Crystal record: CaHfCu2 (P4/mmm)

CaHfCu2 was derived from CaHfNi2 (P4/mmm) by replacing Ni by Cu.

The DFT code relaxed the cell in r2SCAN, with the DFT code's soft PAW datasets, plane waves to 500 eV, Gaussian smearing of 0.1 eV. A copy was also relaxed with the hybrid HSE06.

Computing times, on virtual CPUs of a shared AMD EPYC server
Method | k-points | One run
r2SCAN | 11×11×5 | 28 s on 1 CPU
r2SCAN+rVV10 | 11×11×5 | 19 s on 1 CPU
HSE06 | 9×9×4 | 53 s on 2 CPUs
One run is the wall time to compute the 4-atom cell from scratch, at fixed geometry with those k-points, plus any analysis of its bands, orbitals and charges, which differs between methods.

The plasma energy is the unscreened one, from the bands' slopes on the Fermi surface, which was sampled on a fine grid of its own, and not on the k-mesh. It is not the plasmon's energy, which is shifted by transitions between bands. Among metals that have been measured, Drude fits to optical data mostly come within 10% of such values for simple and noble metals. They are up to about 40% lower for transition metals and their compounds, and lower still for strongly correlated ones. The mean over directions is a root mean square, and can be far from the value in any one direction: here the values in the basal plane and along c differ by a factor of up to 2.0. Spin-orbit coupling can matter with Hf: in tests on metals with 5d elements, it lowered the plasma energy by 5% typically and 17% at most. The resistivity is only the part that phonons cause in a perfect, ordered crystal, by the Boltzmann equation with harmonic phonons and no thermal expansion. In tests, half of 74 compounds measured 1.1 to 2 times r2SCAN's value, or 1.2 to 2.1 times PBEsol's, in part from their defects. A quarter measured more, carbides often several times as much, and a few about a third less than was computed. Spin-orbit coupling is left out, and can matter with Hf: in tests with Ta, W, Re, Ir and Pt, leaving it out put the resistivity 4 to 36% low. The mean over directions is the inverse of the mean conductivity, and is near a polycrystal's value. HSE06 tends to make a metal's bands too wide and its moments too large, so a GGA is often nearer to measurement.

The crystal is tetragonal (P4/mmm). Its primitive cell in fractional coordinates:
a, b, c = 3.341, 3.341, 6.877 Å; α, β, γ = 90°, 90°, 90°
Ca 0 0 0
Cu 0.5 0.5 0.3038
Cu 0.5 0.5 0.6962
Hf 0 0 0.5

At 0 K, r2SCAN finds no imaginary vibration in a supercell of 128 atoms.

Property | Method and value
Formation energy (eV/atom) | r2SCAN gives −0.068, HSE06 gives −0.019
Volume per atom (Å³) | r2SCAN gives 19.20, HSE06 gives 19.75
Resistivity from phonons at 300 K (mean over directions), in μΩ cm | r2SCAN gives 29.1
Drude plasma energy (mean over directions), in eV | r2SCAN gives 4.24

It has no band gap in r2SCAN. It has none in HSE06 either.